Computed properties of Lu2Ge2O7 (C2/m)

The starting structure is a calculated one from the Alexandria database (agm002175521).

Structure relaxed by HSE06 in our DFT code. Relaxed separately: r2SCAN (our DFT code) and the machine-learned potential MACE-MPA-0+D3(BJ).

Computing times, on virtual CPUs of a shared AMD EPYC server
Method | k-points | One run
HSE06 (our DFT code) | 5×5×5 | 1.9 min on 2 CPUs
r2SCAN (our DFT code) | 5×5×5 | 64 s on 1 CPU
r2SCAN+D3(BJ) (our DFT code) | 5×5×5 | 25 s on 1 CPU
MACE-MPA-0+D3(BJ) | n/a | under 1 s on 1 CPU
One run is the wall time to compute the 11-atom cell from scratch, at fixed geometry with those k-points, plus any analysis of its bands, orbitals and charges, which differs between methods.

Property | HSE06 | r2SCAN | MACE-MPA-0+D3(BJ)
Band gap (eV) | 5.74 | 4.51 | n/a
Formation energy (eV/atom) | −2.695 | −2.813 | −2.882
Volume per atom (Å³) | 13.66 | 13.57 | 13.50
Bulk modulus (GPa) | n/a | n/a | 146
Harmonic-mean electron mass (m_e) | n/a | 0.408 | n/a
Shear modulus (GPa) | n/a | n/a | 53

HLE16 in the program VASP disagrees on the harmonic-mean electron mass, giving 0.583 m_e.

At 0 K, PBEsol in our DFT code finds a vibration that is very soft or unstable.

The crystal is monoclinic (C2/m). Its primitive cell in JSON:
{"lattice_angstrom": [[3.4317, -4.5202, 0.0051], [3.4317, 4.5202, 0.0051], [-1.0775, 0.0, 4.8418]], "species": ["O", "O", "O", "O", "O", "O", "O", "Ge", "Ge", "Lu", "Lu"], "fractional": [[0.0, 0.0, 0.5], [0.4016, 0.4016, 0.7234], [0.5984, 0.5984, 0.2766], [0.0793, 0.398, 0.2099], [0.9207, 0.602, 0.7901], [0.602, 0.9207, 0.7901], [0.398, 0.0793, 0.2099], [0.2302, 0.2302, 0.407], [0.7698, 0.7698, 0.593], [0.692, 0.308, 0.0], [0.308, 0.692, 0.0]]}

Lu has 6 O at 2.20 to 2.28 Å; Ge has 4 O at 1.74 to 1.75 Å.